Relaxed structures from a DFT study of interstitial Mo in La2O3 (P-3m1)

They can include metastable forms and reference structures, such as a clean host or a free molecule. Learned potentials proposed many of the starting structures, and made any amorphous part.

A periodic cell (La24MoO36, charge +4, atomic moments summing to 1.8 μB), relaxed in r2SCAN:
61
Lattice="7.8705 0 -6.1266 -3.9353 6.8161 -6.1266 3.9353 6.8161 6.1266" pbc="T T T"
Mo 3.943 6.812 -9.192
O 2.431 5.913 -8.187
O 5.428 5.903 -8.17
O 3.948 8.714 -8.21
La 1.881 8.055 -7.155
La 3.914 4.337 -7.137
La 6.011 8.036 -7.145
O 5.909 3.409 -6.128
O 0.011 6.816 -6.127
O 5.906 10.229 -6.129
O 3.917 6.867 -5.703
La 7.893 2.483 -5.1
La -1.878 5.578 -5.128
La 5.799 12.419 -5.103
La 4.094 2.104 -4.477
La 1.989 5.692 -4.505
La 5.867 5.734 -4.514
La -0.207 9.031 -4.502
La 3.914 9.072 -4.476
La 7.928 9.286 -4.476
O 6.374 0.915 -4.073
O -2.426 7.705 -4.082
O 7.875 11.739 -4.056
O 3.933 4.415 -3.986
O 7.857 4.477 -3.993
O -0.124 4.631 -3.972
O 4.069 11.425 -3.958
O 1.852 8.013 -3.948
O 5.993 8.026 -3.946
O 4.051 2.195 -2.163
O 0.002 2.406 -2.156
O 9.752 5.612 -2.187
O -0.137 9.027 -2.179
O 2.086 12.44 -2.167
O 1.937 5.667 -2.14
O 5.904 5.661 -2.149
O 3.929 9.12 -2.121
O 7.881 9.164 -2.131
La -0.163 4.716 -1.653
La 0.017 11.378 -1.652
La 1.942 1.134 -1.624
La 7.819 4.356 -1.649
La 9.875 7.905 -1.612
La 4.151 11.416 -1.64
La 3.916 4.522 -1.483
La 5.909 7.933 -1.466
La 1.934 7.982 -1.47
O -0.01 6.747 -0.069
O 5.811 10.277 -0.057
O 5.991 3.451 -0.042
O 3.936 6.818 0.001
O 1.883 10.178 0.038
O 2.055 3.354 0.051
O 7.883 6.886 0.066
La 1.961 5.701 1.463
La 5.937 5.657 1.467
La 3.954 9.116 1.478
O 3.948 4.513 2.118
O 1.965 7.974 2.148
O 5.932 7.968 2.137
O 3.944 6.777 5.696

A periodic cell (La24MoO36, charge +2), relaxed in r2SCAN:
61
Lattice="7.8705 0 -6.1266 -3.9353 6.8161 -6.1266 3.9353 6.8161 6.1266" pbc="T T T"
O 6.121 5.819 -8.477
O 3.935 9.095 -8.319
O 1.955 5.708 -8.175
La 4.046 4.569 -7.713
La 2.011 8.005 -7.671
La 5.845 8.002 -7.549
O 5.883 3.486 -6.222
O 4.028 6.8 -6.181
O 5.974 10.214 -6.22
O 7.799 0.037 -6.117
O 7.87 6.824 -6.048
O -0.002 6.821 -5.66
La -2.132 5.611 -4.886
La 2.113 5.583 -4.886
La 0.015 9.273 -4.886
La 3.931 2.249 -4.615
La 7.939 2.237 -4.591
La 5.946 5.683 -4.593
La 3.866 9.053 -4.594
La 7.843 9.058 -4.59
La 5.878 12.518 -4.613
O 7.883 4.514 -3.958
O -0.01 4.667 -4.032
O -1.863 7.908 -4.033
O 1.869 7.893 -4.035
O 5.863 7.962 -3.958
O 5.914 1.16 -3.945
O 3.969 4.503 -3.936
O 3.943 11.346 -3.943
O 7.812 11.36 -3.933
Mo 0 6.823 -3.41
O 1.743 5.809 -2.354
O 0.004 8.839 -2.351
O -0.002 2.279 -2.191
O 5.896 5.683 -2.165
O 9.842 5.681 -2.165
O 3.935 9.092 -2.193
O 7.871 9.102 -2.161
O 3.922 2.258 -2.05
O 1.993 12.501 -2.047
La 3.863 4.638 -1.588
La -0.039 11.265 -1.585
La 1.905 1.154 -1.545
La 7.863 4.558 -1.509
La 9.833 7.946 -1.512
La 5.913 7.958 -1.51
La 3.954 11.304 -1.543
La -0.007 4.48 -1.421
La 2.035 7.986 -1.423
O 1.939 3.505 -0.053
O 3.885 6.767 -0.098
O 1.898 10.159 -0.052
O 5.964 3.46 0.013
O 7.867 6.819 0.044
O 5.903 10.152 0.01
La 1.948 5.725 1.532
La 5.928 5.695 1.516
La 3.934 9.174 1.535
O 3.957 4.603 2.195
O 1.991 7.988 2.169
O 5.88 7.96 2.182

A periodic cell (La24MoO36), relaxed in r2SCAN:
61
Lattice="7.8705 0 -6.1266 -3.9353 6.8161 -6.1266 3.9353 6.8161 6.1266" pbc="T T T"
Mo 3.936 6.817 -9.197
O 2.093 5.754 -8.329
O 5.778 5.755 -8.33
O 3.936 8.946 -8.327
La 3.936 4.486 -7.466
La 1.917 7.984 -7.467
La 5.955 7.984 -7.466
O 5.905 3.413 -6.127
O 0.002 6.82 -6.127
O 5.904 10.227 -6.128
O 3.935 6.815 -5.799
La 7.868 2.333 -4.787
La -1.915 5.654 -4.789
La 5.856 12.467 -4.787
La 4.023 2.203 -4.569
La 2.002 5.692 -4.556
La 5.877 5.707 -4.556
La -0.103 9.051 -4.567
La 3.926 9.053 -4.558
La 7.888 9.197 -4.568
O 7.861 4.533 -3.958
O -0.007 4.562 -3.958
O 3.955 11.359 -3.958
O 6.025 1.064 -3.928
O 3.938 4.482 -3.93
O -2.091 7.884 -3.929
O 1.913 7.982 -3.93
O 5.955 7.988 -3.93
O 7.875 11.501 -3.928
O -0.006 2.337 -2.2
O 3.942 2.256 -2.174
O 9.789 5.645 -2.198
O -0.018 9.094 -2.172
O 7.885 9.103 -2.172
O 2.028 12.473 -2.2
O 1.961 5.682 -2.142
O 5.906 5.677 -2.143
O 3.938 9.097 -2.145
La 1.932 1.129 -1.576
La 7.852 4.435 -1.563
La -0.088 4.618 -1.562
La 9.868 7.926 -1.575
La 0.013 11.399 -1.576
La 4.043 11.403 -1.562
La 3.926 4.528 -1.486
La 1.958 7.971 -1.486
La 5.923 7.955 -1.488
O 2 3.393 0.019
O 5.936 3.432 -0.022
O 0.003 6.78 -0.026
O 3.938 6.82 -0.002
O 7.866 6.848 0.018
O 1.936 10.204 0.018
O 5.868 10.241 -0.025
La 1.95 5.683 1.484
La 5.911 5.664 1.484
La 3.946 9.107 1.484
O 3.935 4.539 2.139
O 1.963 7.959 2.14
O 5.911 7.956 2.138
O 3.937 6.818 5.794

A periodic cell (La24MoO36, charge +6), relaxed in r2SCAN:
61
Lattice="7.8705 0 -6.1266 -3.9353 6.8161 -6.1266 3.9353 6.8161 6.1266" pbc="T T T"
O 2.099 5.598 -8.332
O 4.115 8.978 -8.298
O 6.434 6.064 -8.204
La 4.161 4.605 -7.838
La 1.961 7.938 -7.826
La 5.752 8.065 -6.98
O -0.001 6.777 -6.679
O 5.812 3.511 -6.204
O 3.888 6.827 -6.164
O 6.042 10.292 -6.21
O 2.1 10.166 -6.117
O 7.865 6.785 -5.668
La 0.024 9.287 -5.37
La -2.144 5.612 -5.289
La 2.091 5.557 -5.27
La 3.958 2.289 -4.702
La 5.913 12.481 -4.702
La 8.041 2.111 -4.483
La 5.94 5.67 -4.491
La 3.667 9.032 -4.469
La 7.857 9.079 -4.493
O -1.388 7.674 -4.182
O 1.387 7.65 -4.172
O -0.031 5.202 -4.118
O 5.935 1.168 -4.027
O 3.775 4.639 -4.013
O 5.757 8.034 -4.033
O 3.935 11.322 -4.048
O 8.038 11.453 -4.01
O 7.858 4.393 -3.947
Mo -0.019 6.87 -3.114
O 0.007 2.448 -2.201
O 5.866 5.673 -2.15
O 9.879 5.666 -2.157
O 3.75 8.985 -2.17
O 7.869 9.136 -2.162
O 1.819 12.421 -2.208
O 3.929 2.445 -2.113
O 1.407 6.033 -2.09
O 0.002 8.45 -2.04
La 1.973 1.099 -1.698
La 3.766 4.751 -1.721
La -0.074 11.105 -1.73
La 3.937 11.383 -1.716
La 7.863 4.513 -1.49
La 9.858 7.946 -1.504
La 5.883 7.987 -1.501
La -0.033 4.381 -0.969
La 2.13 8.012 -0.869
O 3.945 6.707 -0.069
O 1.925 10.236 -0.055
O 0.015 0.15 0.016
O 1.921 3.46 -0.002
O 7.883 6.858 -0.023
O 5.782 10.171 0.008
La 5.873 5.678 1.425
La 1.938 5.676 1.632
La 4.01 9.298 1.627
O 3.932 4.335 2.084
O 2.095 8.028 2.095
O 5.884 7.979 2.098

A periodic cell (La24MoO36, charge +1, atomic moments summing to 0.9 μB), relaxed in r2SCAN:
61
Lattice="7.8705 0 -6.1266 -3.9353 6.8161 -6.1266 3.9353 6.8161 6.1266" pbc="T T T"
O 2.017 5.667 -8.327
O 6.054 5.769 -8.339
O 3.927 9.084 -8.324
La 4.036 4.582 -7.716
La 1.927 7.952 -7.708
La 5.805 8.008 -7.486
O 0 6.823 -6.375
O 5.885 3.429 -6.186
O 5.924 10.24 -6.185
O 7.869 0.033 -6.106
O 3.937 6.819 -6.147
O 1.991 10.219 -6.106
O 7.868 6.819 -5.923
La -2.063 5.63 -4.814
La 2.063 5.631 -4.812
La -0.002 9.204 -4.813
La 3.947 2.283 -4.654
La 5.899 12.49 -4.654
La 7.947 2.202 -4.58
La 5.945 5.689 -4.585
La 3.833 9.065 -4.58
La 7.851 9.052 -4.584
O 5.907 1.14 -4
O 7.881 4.495 -3.963
O 3.943 4.56 -3.969
O 0.003 4.726 -3.964
O -1.819 7.868 -3.962
O 1.814 7.874 -3.964
O 5.848 7.972 -3.965
O 3.93 11.362 -3.996
O 7.875 11.353 -3.972
Mo 0 6.822 -3.088
O 0.011 2.279 -2.197
O 3.928 2.331 -2.2
O 5.894 5.684 -2.165
O 9.841 5.68 -2.165
O 1.821 5.778 -2.212
O -0.006 8.92 -2.209
O 3.93 9.106 -2.197
O 7.873 9.101 -2.164
O 1.924 12.47 -2.199
La 1.992 1.11 -1.579
La 3.856 4.621 -1.587
La -0.025 11.263 -1.591
La 3.95 11.405 -1.578
La 7.856 4.547 -1.513
La 9.846 7.949 -1.514
La 5.906 7.969 -1.515
La 0.004 4.445 -1.358
La 2.06 8.016 -1.358
O 3.935 6.801 -0.061
O 1.964 3.415 -0.02
O 7.867 6.821 -0.016
O 1.96 10.227 -0.019
O 5.881 10.216 0.019
La 1.94 5.72 1.54
La 5.892 5.693 1.475
La 3.96 9.199 1.546
O 5.9 7.964 2.128
O 3.919 4.551 2.154
O 2.008 7.994 2.163

A periodic cell (La24MoO36, charge +3, atomic moments summing to 2.7 μB), relaxed in r2SCAN:
61
Lattice="7.8705 0 -6.1266 -3.9353 6.8161 -6.1266 3.9353 6.8161 6.1266" pbc="T T T"
Mo 3.939 6.816 -9.192
O 2.264 5.854 -8.254
O 3.939 8.756 -8.272
O 5.606 5.858 -8.244
La 3.929 4.393 -7.29
La 1.851 8.038 -7.286
La 6.029 8.029 -7.28
O 5.904 3.409 -6.128
O 0.007 6.819 -6.126
O 5.904 10.228 -6.129
O 3.928 6.832 -5.798
La 7.877 2.427 -4.96
La -1.849 5.598 -4.984
La 5.78 12.425 -4.973
La 4.059 2.148 -4.516
La 2.014 5.686 -4.526
La 5.872 5.726 -4.528
La -0.168 9.041 -4.514
La 3.912 9.047 -4.526
La 7.924 9.256 -4.514
O 6.198 0.963 -4.006
O 3.947 4.45 -3.953
O 7.853 4.494 -3.969
O -0.05 4.591 -3.967
O -2.261 7.774 -4.007
O 4 11.381 -3.964
O 7.875 11.7 -3.99
O 1.88 7.987 -3.941
O 5.978 8.014 -3.944
O 3.983 2.231 -2.167
O -0.012 2.37 -2.184
O 9.767 5.622 -2.188
O -0.064 9.073 -2.165
O 7.888 9.143 -2.16
O 2.06 12.467 -2.179
O 1.947 5.67 -2.134
O 5.915 5.671 -2.142
O 3.938 9.11 -2.136
La 1.922 1.14 -1.605
La 7.82 4.384 -1.615
La -0.128 4.672 -1.615
La 9.87 7.911 -1.6
La 0.023 11.406 -1.602
La 4.11 11.405 -1.618
La 3.927 4.538 -1.483
La 5.912 7.945 -1.48
La 1.964 7.969 -1.479
O 5.959 3.417 -0.059
O -0.014 6.79 -0.056
O 5.869 10.265 -0.063
O 3.937 6.816 -0.001
O 2.002 3.366 0.058
O 7.886 6.845 0.051
O 1.912 10.212 0.053
La 1.958 5.688 1.477
La 5.909 5.667 1.476
La 3.944 9.098 1.477
O 3.938 4.524 2.134
O 1.955 7.962 2.139
O 5.921 7.964 2.131
O 3.937 6.81 5.793

A periodic cell (La24MoO36, charge +5, atomic moments summing to 0.9 μB), relaxed in r2SCAN:
61
Lattice="7.8705 0 -6.1266 -3.9353 6.8161 -6.1266 3.9353 6.8161 6.1266" pbc="T T T"
O 2.087 5.601 -8.323
O 4.075 9.001 -8.287
O 6.448 6.06 -8.215
La 4.144 4.6 -7.807
La 1.945 7.937 -7.807
La 5.767 8.09 -7.036
O -0.015 6.772 -6.65
O 5.801 3.51 -6.226
O 3.897 6.827 -6.168
O 6.017 10.306 -6.195
O 2.092 10.157 -6.095
O 7.871 6.813 -5.684
La -0.009 9.287 -5.3
La 2.084 5.537 -5.231
La -2.09 5.634 -5.217
La 3.959 2.281 -4.68
La 5.935 12.473 -4.687
La 8.06 2.108 -4.482
La 5.945 5.681 -4.511
La 3.684 9.038 -4.492
La 7.866 9.085 -4.5
O 1.382 7.632 -4.152
O -1.476 7.757 -4.17
O 0.01 5.069 -4.112
O 5.941 1.158 -4.022
O 7.864 4.403 -3.972
O 3.809 4.621 -4.029
O 5.768 8.041 -4.036
O 3.943 11.324 -4.046
O 8.048 11.451 -3.98
Mo -0.011 6.859 -3.104
O 0.009 2.405 -2.188
O 5.864 5.68 -2.164
O 9.865 5.667 -2.163
O 3.745 8.995 -2.194
O 7.859 9.129 -2.161
O 1.84 12.42 -2.233
O 3.927 2.428 -2.136
O 1.492 5.945 -2.072
O -0.033 8.566 -2.045
La 1.979 1.086 -1.693
La 3.75 4.745 -1.725
La -0.064 11.121 -1.713
La 3.931 11.381 -1.707
La 7.848 4.528 -1.506
La 9.86 7.947 -1.506
La 5.862 7.986 -1.516
La -0.011 4.367 -1.017
La 2.081 8.004 -0.937
O 3.934 6.722 -0.083
O 0.016 0.12 0.019
O 1.935 3.457 -0.023
O 7.886 6.838 -0.031
O 1.946 10.243 -0.049
O 5.797 10.16 -0.01
La 5.875 5.68 1.423
La 1.935 5.701 1.62
La 3.999 9.307 1.624
O 3.924 4.384 2.083
O 2.081 8.034 2.116
O 5.886 7.976 2.093

A periodic cell (La24MoO36, charge +4, atomic moments summing to 1.8 μB), relaxed in r2SCAN:
61
Lattice="7.8705 0 -6.1266 -3.9353 6.8161 -6.1266 3.9353 6.8161 6.1266" pbc="T T T"
O 1.483 5.936 -8.591
O 5.911 5.682 -8.294
O 3.878 9.078 -8.304
La 3.885 4.654 -7.73
La 5.894 7.951 -7.638
La 2.012 7.974 -7.457
O 3.815 6.716 -6.281
O 5.882 3.522 -6.151
O 1.978 3.589 -6.214
O 5.992 10.156 -6.14
O -0.023 6.803 -5.964
O 7.854 6.814 -6.027
La 3.933 2.541 -5.012
La 6.124 12.341 -5.024
La 7.768 2.226 -4.573
La -1.92 5.667 -4.575
La 1.932 5.738 -4.581
La 5.928 5.706 -4.612
La -0.051 9.03 -4.589
La 7.852 9.041 -4.622
La 3.924 9.193 -4.572
O 5.761 1.046 -4.187
O 3.913 11.521 -4.223
O 0.018 4.46 -3.965
O -2.062 7.964 -3.959
O 2.008 8.008 -3.964
O 7.851 4.506 -3.94
O 3.946 4.562 -3.932
O 5.848 7.968 -3.942
O 7.86 11.329 -3.927
O 3.92 1.743 -2.466
O 2.408 12.743 -2.473
O 0.017 2.231 -2.177
O 1.943 5.688 -2.167
O -0.017 9.068 -2.177
O 3.932 9.141 -2.181
O 5.901 5.685 -2.024
O 9.807 5.691 -2.031
O 7.848 9.064 -2.042
La 3.842 4.436 -1.613
La 5.83 7.977 -1.553
La 0.109 11.333 -1.614
La -0.016 4.535 -1.514
La 7.859 4.488 -1.55
La 1.956 7.951 -1.513
La 9.864 7.991 -1.548
La 1.899 1.162 -1.328
La 3.92 11.296 -1.308
O 5.706 3.323 -0.094
O 2.081 3.353 -0.149
O 1.924 10.356 -0.149
O 0.145 13.509 -0.087
O 3.812 6.773 -0.009
O 7.859 6.827 0.436
La 5.636 5.553 1.097
La 1.908 5.704 1.51
La 4 9.016 1.556
O 6.026 7.865 1.935
O 3.889 4.551 2.185
O 1.98 7.965 2.191
Mo 7.858 6.806 2.519

A periodic cell (La48MoO72, charge +4, atomic moments summing to 1.8 μB), relaxed in r2SCAN:
121
Lattice="-11.8058 -6.8161 0 0 -13.6322 0 -7.8705 0 12.2532" pbc="T T T"
O -7.87 -6.82 0.03
O -3.935 -13.627 0.427
La -6.154 -14.914 1.149
La -1.714 -1.285 1.147
La -3.933 -11.073 1.155
La -11.846 -18.195 1.506
La -9.883 -14.783 1.498
La -11.77 -11.398 1.498
La -7.833 -11.392 1.506
La -9.787 -7.969 1.5
La -5.915 -7.903 1.498
La -1.954 -7.908 1.497
La -7.906 -4.584 1.498
La -3.926 -4.502 1.508
O -3.932 -2.108 1.943
O -5.762 -12.583 1.961
O -2.106 -12.582 1.959
O -11.826 -15.929 2.16
O -7.889 -15.921 2.214
O -9.806 -12.507 2.162
O -11.783 -9.101 2.216
O -7.842 -9.114 2.159
O -3.936 -9.064 2.215
O -9.87 -5.694 2.16
O -1.976 -5.653 2.162
O -5.893 -5.648 2.16
Mo -3.934 -13.637 2.53
O -5.447 -14.514 3.673
O -3.934 -11.881 3.674
O -2.424 -0.88 3.672
O -11.821 -18.19 3.919
O -13.767 -14.758 3.945
O -9.851 -14.773 3.945
O -11.796 -11.374 3.945
O -7.852 -11.371 3.919
O -3.936 -4.524 3.921
O -9.822 -7.969 3.956
O -5.896 -7.935 3.955
O -7.889 -4.551 3.956
La -11.804 -15.9 4.59
La -7.895 -15.91 4.606
La -13.767 -12.503 4.589
La -9.843 -12.501 4.59
La -11.786 -9.111 4.608
La -7.857 -9.083 4.586
La -3.924 -9.068 4.606
La -9.835 -5.696 4.585
La -5.914 -5.678 4.586
La -13.684 -19.265 4.745
La -5.989 -12.448 4.744
La -3.935 -2.375 4.756
O -13.867 -17.084 6.009
O -7.787 -13.698 6.009
O -5.782 -10.283 5.991
O -13.758 -10.126 6.012
O -11.913 -6.896 5.99
O -5.917 -3.28 5.994
O -9.812 -16.983 6.09
O -15.701 -13.688 6.089
O -9.902 -10.233 6.087
O -7.868 -6.818 6.104
O -11.807 -13.635 6.151
O -15.741 -6.821 6.27
La -15.74 -18.209 7.641
La -9.861 -14.795 7.628
La -13.78 -14.741 7.629
La -15.742 -11.382 7.646
La -11.775 -11.371 7.629
La -7.885 -11.354 7.644
La -9.815 -7.971 7.581
La -13.796 -7.94 7.643
La -5.899 -7.929 7.58
La -7.893 -4.558 7.58
La -11.789 -4.539 7.644
La -5.878 -1.125 7.642
O -7.853 -9.112 8.215
O -9.863 -5.687 8.214
O -5.892 -5.66 8.216
O -15.728 -15.896 8.27
O -11.829 -15.912 8.294
O -13.765 -12.478 8.293
O -9.823 -12.518 8.292
O -5.949 -12.477 8.272
O -15.736 -9.143 8.271
O -11.799 -9.107 8.271
O -13.729 -5.655 8.272
O -7.887 -2.271 8.272
O -17.736 -14.755 10.006
O -9.807 -7.939 10.005
O -7.869 -4.581 10.004
O -15.754 -18.208 10.054
O -15.742 -11.382 10.072
O -7.886 -11.352 10.071
O -17.677 -7.953 10.055
O -13.79 -7.931 10.056
O -11.787 -4.54 10.072
O -9.865 -14.772 10.2
O -13.761 -14.748 10.2
O -11.792 -11.385 10.191
La -15.824 -15.945 10.648
La -11.793 -9.001 10.648
La -7.797 -2.331 10.648
La -17.716 -19.323 10.739
La -11.818 -15.971 10.712
La -17.722 -12.509 10.722
La -13.821 -12.457 10.711
La -9.78 -12.476 10.711
La -15.73 -9.093 10.738
La -7.87 -9.076 10.721
La -13.776 -5.673 10.738
La -9.821 -5.691 10.72
O -13.84 -17.09 12.22
O -17.714 -17.036 12.217
O -15.827 -13.67 12.24
O -17.711 -10.238 12.219
O -13.777 -10.151 12.221
O -9.828 -10.135 12.236
O -19.603 -6.852 12.222
O -11.793 -6.817 12.217
O -9.756 -3.47 12.238
O -7.869 -6.818 12.252

A periodic cell (La48MoO72, charge +2), relaxed in r2SCAN:
121
Lattice="-11.8058 -6.8161 0 0 -13.6322 0 -7.8705 0 12.2532" pbc="T T T"
O -11.805 -13.632 0.003
O -7.871 -6.815 0.489
La -9.98 -8.029 1.274
La -5.763 -8.035 1.274
La -7.868 -4.379 1.273
La -11.77 -18.201 1.523
La -9.846 -14.735 1.498
La -5.887 -14.738 1.501
La -11.828 -11.385 1.498
La -3.916 -11.385 1.501
La -7.863 -11.315 1.523
La -1.936 -7.96 1.499
La -3.974 -4.56 1.522
La -1.995 -1.145 1.5
O -7.872 -8.968 2.136
O -9.735 -5.736 2.136
O -6.005 -5.739 2.135
O -11.794 -15.91 2.161
O -7.867 -15.858 2.166
O -9.836 -12.482 2.16
O -5.906 -12.486 2.163
O -1.957 -12.499 2.162
O -11.841 -9.111 2.166
O -3.898 -9.111 2.165
O -1.979 -5.685 2.16
O -3.94 -2.28 2.163
Mo -7.871 -6.814 2.766
O -9.628 -7.826 3.799
O -6.116 -7.83 3.798
O -7.868 -4.787 3.799
O -11.829 -18.161 3.942
O -5.904 -14.781 3.948
O -7.87 -11.385 3.942
O -3.947 -11.35 3.948
O -13.759 -7.946 3.949
O -3.913 -4.53 3.941
O -13.79 -14.771 3.952
O -9.825 -14.779 3.952
O -11.801 -11.342 3.95
La -13.798 -19.303 4.6
La -7.861 -15.965 4.562
La -11.818 -15.883 4.594
La -13.75 -12.493 4.594
La -9.849 -12.515 4.594
La -5.898 -12.521 4.6
La -3.994 -9.062 4.562
La -11.756 -9.05 4.563
La -3.915 -2.253 4.6
La -7.874 -9.183 4.693
La -9.92 -5.627 4.693
La -5.817 -5.632 4.691
O -13.818 -17.043 6.126
O -7.845 -13.667 6.126
O -11.806 -13.63 6.077
O -13.754 -10.182 6.124
O -9.853 -10.153 6.054
O -5.895 -10.176 6.066
O -3.987 -6.86 6.053
O -15.74 -6.814 6.133
O -11.768 -6.842 6.066
O -9.771 -3.429 6.054
O -5.946 -3.426 6.065
O -7.868 -6.814 6.184
La -15.728 -18.179 7.624
La -13.768 -14.786 7.592
La -9.822 -14.753 7.591
La -15.727 -11.36 7.62
La -11.824 -11.351 7.592
La -7.878 -11.368 7.619
La -13.782 -7.959 7.622
La -5.917 -7.951 7.633
La -9.825 -7.935 7.631
La -7.862 -4.56 7.631
La -11.81 -4.53 7.619
La -5.906 -1.122 7.621
O -11.79 -15.905 8.237
O -13.782 -12.506 8.238
O -9.843 -12.48 8.237
O -15.742 -15.925 8.298
O -5.903 -12.483 8.289
O -15.75 -9.091 8.288
O -11.821 -9.071 8.297
O -7.875 -9.111 8.274
O -13.763 -5.684 8.289
O -9.855 -5.661 8.274
O -5.878 -5.673 8.274
O -7.85 -2.264 8.297
O -13.764 -14.773 10.037
O -9.834 -14.756 10.037
O -15.725 -11.367 10.045
O -11.814 -11.362 10.036
O -7.884 -11.367 10.044
O -11.805 -4.525 10.044
O -17.72 -14.764 10.065
O -9.829 -7.942 10.064
O -7.866 -4.555 10.064
O -15.734 -18.207 10.181
O -17.683 -7.928 10.178
O -13.804 -7.94 10.179
La -17.774 -19.268 10.705
La -15.742 -15.855 10.697
La -11.794 -15.887 10.72
La -17.702 -12.499 10.736
La -13.763 -12.511 10.721
La -9.855 -12.492 10.719
La -15.745 -9.164 10.705
La -11.762 -9.109 10.695
La -7.876 -9.09 10.735
La -9.838 -5.672 10.735
La -13.703 -5.643 10.704
La -7.909 -2.297 10.696
O -17.755 -17.018 12.228
O -15.734 -13.621 12.207
O -11.801 -13.631 12.235
O -7.919 -13.599 12.245
O -17.701 -10.272 12.228
O -13.777 -10.282 12.245
O -9.832 -10.233 12.208
O -11.766 -6.785 12.227
O -13.72 -3.38 12.245
O -9.849 -3.409 12.206

A periodic cell (La48MoO72), relaxed in r2SCAN:
121
Lattice="-11.8058 -6.8161 0 0 -13.6322 0 -7.8705 0 12.2532" pbc="T T T"
O -9.822 -17.035 0.011
O -7.871 -13.634 0.026
O -3.946 -13.623 0.011
O -9.842 -10.239 0.011
O -1.999 -10.235 0.002
O -7.865 -6.784 0.002
O -1.942 -3.429 0.002
O -3.936 -6.818 0.059
La -11.81 -18.117 1.355
La -9.784 -7.979 1.356
La -2.018 -1.171 1.357
La -9.843 -14.752 1.517
La -5.913 -14.784 1.516
La -7.852 -11.365 1.515
La -3.876 -11.407 1.539
La -11.795 -11.287 1.539
La -5.883 -7.957 1.512
La -1.975 -7.934 1.512
La -7.94 -4.573 1.538
La -3.949 -4.561 1.512
O -11.813 -15.898 2.16
O -7.879 -15.912 2.176
O -1.849 -12.57 2.199
O -9.839 -12.485 2.176
O -5.891 -12.503 2.175
O -7.861 -9.086 2.161
O -3.93 -9.111 2.171
O -11.802 -8.95 2.199
O -9.96 -5.746 2.198
O -5.924 -5.675 2.171
O -1.952 -5.665 2.171
O -3.936 -2.284 2.162
Mo -11.806 -6.817 3.061
O -11.81 -18.316 3.925
O -13.65 -7.886 3.926
O -9.957 -7.878 3.925
O -5.914 -7.948 3.95
O -13.772 -14.78 3.95
O -9.855 -14.783 3.955
O -5.882 -14.776 3.955
O -11.798 -11.366 3.965
O -3.946 -11.364 3.965
O -7.875 -11.339 3.954
O -7.869 -4.534 3.964
O -3.926 -4.538 3.95
La -11.816 -15.98 4.586
La -7.859 -15.889 4.614
La -13.768 -12.513 4.609
La -9.83 -12.515 4.614
La -5.923 -12.495 4.614
La -3.952 -9.085 4.61
La -7.931 -9.042 4.587
La -5.892 -5.668 4.61
La -3.864 -2.244 4.587
La -13.828 -19.286 4.769
La -11.801 -9.148 4.771
La -9.788 -5.646 4.769
O -13.768 -17.026 6.114
O -9.865 -17.02 6.123
O -11.813 -13.659 6.132
O -7.87 -13.633 6.067
O -13.789 -10.229 6.114
O -9.806 -10.213 6.124
O -5.923 -10.206 6.131
O -7.859 -6.828 6.115
O -3.935 -6.816 6.099
O -5.878 -3.401 6.131
O -3.942 -0.034 6.124
O -11.806 -6.816 6.445
La -13.779 -14.78 7.625
La -9.866 -14.791 7.602
La -15.728 -11.36 7.627
La -7.877 -11.329 7.602
La -5.91 -7.944 7.627
La -5.872 -1.15 7.603
La -15.767 -18.158 7.654
La -11.807 -11.394 7.654
La -13.737 -7.937 7.688
La -9.87 -7.929 7.688
La -11.813 -4.584 7.691
La -7.841 -4.53 7.655
O -15.752 -15.899 8.29
O -11.83 -15.919 8.304
O -13.772 -12.51 8.29
O -9.823 -12.513 8.264
O -5.922 -12.503 8.263
O -15.717 -9.102 8.303
O -11.802 -9.143 8.326
O -7.872 -9.063 8.304
O -13.824 -5.659 8.326
O -5.892 -5.674 8.291
O -9.795 -5.649 8.326
O -7.867 -2.253 8.263
O -15.766 -18.165 10.074
O -17.709 -14.757 10.089
O -13.785 -14.776 10.088
O -9.882 -14.801 10.052
O -15.729 -11.367 10.089
O -11.804 -11.388 10.074
O -7.876 -11.308 10.052
O -17.66 -7.975 10.053
O -13.754 -7.946 10.115
O -9.853 -7.938 10.114
O -11.81 -4.565 10.116
O -7.847 -4.53 10.075
La -17.746 -19.329 10.69
La -11.837 -15.919 10.724
La -9.807 -12.522 10.689
La -15.714 -9.107 10.723
La -7.869 -9.056 10.724
La -7.865 -2.232 10.69
La -15.754 -15.908 10.752
La -17.704 -12.486 10.753
La -13.764 -12.508 10.753
La -11.8 -9.121 10.775
La -13.805 -5.668 10.776
La -9.812 -5.66 10.777
O -7.871 -13.633 11.933
O -13.799 -17.048 12.247
O -19.669 -13.607 12.246
O -13.753 -10.244 12.247
